Relaxed structures: TaAs2

The amount of P in TaAs2 was varied, by putting it in place of one As atom (5-fold site) in cells of 36, 18 and 12 atoms. In each cell the atoms and the lattice relaxed.

P substituting for As (5-fold site) in TaAs2 (C2/m), 4.17% P, relaxed in PBEsol (GPAW):
36
Lattice="-0.8165 5.0562 -6.7336 -0.8165 -5.0562 -6.7336 -9.3163 0 -0.0162" pbc="T T T"
As -7.591 0 -12.751
Ta -10.238 0 -12.175
As -9.413 -1.682 -10.305
As -4.768 0 -10.279
As -9.413 1.682 -10.305
As -7.02 -1.685 -9.926
As -2.358 0 -9.922
As -7.02 1.685 -9.926
Ta -6.183 -3.369 -8.059
Ta -6.183 3.369 -8.059
Ta -1.509 -1.66 -8.043
Ta -6.235 0 -8.045
Ta -1.509 1.66 -8.043
As -8.828 -3.367 -7.483
As -4.178 -1.678 -7.473
As -4.178 1.678 -7.473
As -8.828 3.367 -7.483
P -8.872 0 -7.423
As -2.114 -3.365 -6.013
As -6.778 -1.686 -6.013
As -2.117 0 -5.998
As -6.778 1.686 -6.013
As -2.114 3.365 -6.013
Ta -4.763 -3.369 -5.425
Ta -9.413 -1.671 -5.448
Ta -4.76 0 -5.429
Ta -9.413 1.671 -5.448
Ta -4.763 3.369 -5.425
As -3.929 -1.687 -3.558
As -8.588 0 -3.566
As -3.929 1.687 -3.558
As -1.526 -1.694 -3.185
As -6.188 0 -3.194
As -1.526 1.694 -3.185
Ta -0.708 0 -1.32
As -3.353 0 -0.734

P substituting for As (5-fold site) in TaAs2 (C2/m), 8.33% P, relaxed in PBEsol (GPAW):
18
Lattice="4.6453 -5.0511 0.0091 4.6453 5.0511 0.0091 -3.8295 0 6.7228" pbc="T T T"
As 3.348 -3.361 0.729
As 3.349 0 0.74
As 3.348 3.361 0.729
Ta 5.361 -1.671 1.311
Ta 0.71 0 1.305
Ta 5.361 1.671 1.311
As 1.54 -1.682 3.175
As 6.171 0 3.203
As 1.54 1.682 3.175
As -0.714 0 3.543
As 3.931 -1.692 3.558
As 3.931 1.692 3.558
Ta 0.13 -1.659 5.421
Ta 4.707 0 5.434
Ta 0.13 1.659 5.421
As 2.114 -3.371 5.996
As 2.114 3.371 5.996
P 2.078 0 6.062

P substituting for As (5-fold site) in TaAs2 (C2/m), 12.5% P, relaxed in PBEsol (GPAW):
12
Lattice="4.6384 1.6767 0.0129 -0.0023 6.713 0.0019 0.8201 -1.6766 6.7289" pbc="T T T"
As 3.334 3.357 0.743
As 3.348 6.712 0.736
Ta 0.72 0.014 1.291
Ta 0.708 3.345 1.304
As 1.541 1.676 3.18
As 1.526 5.041 3.188
As 3.935 1.676 3.546
As 3.928 5.033 3.564
Ta 4.775 3.336 5.43
Ta 4.726 6.73 5.442
P 2.074 -0.001 6.048
As 2.123 3.359 5.991
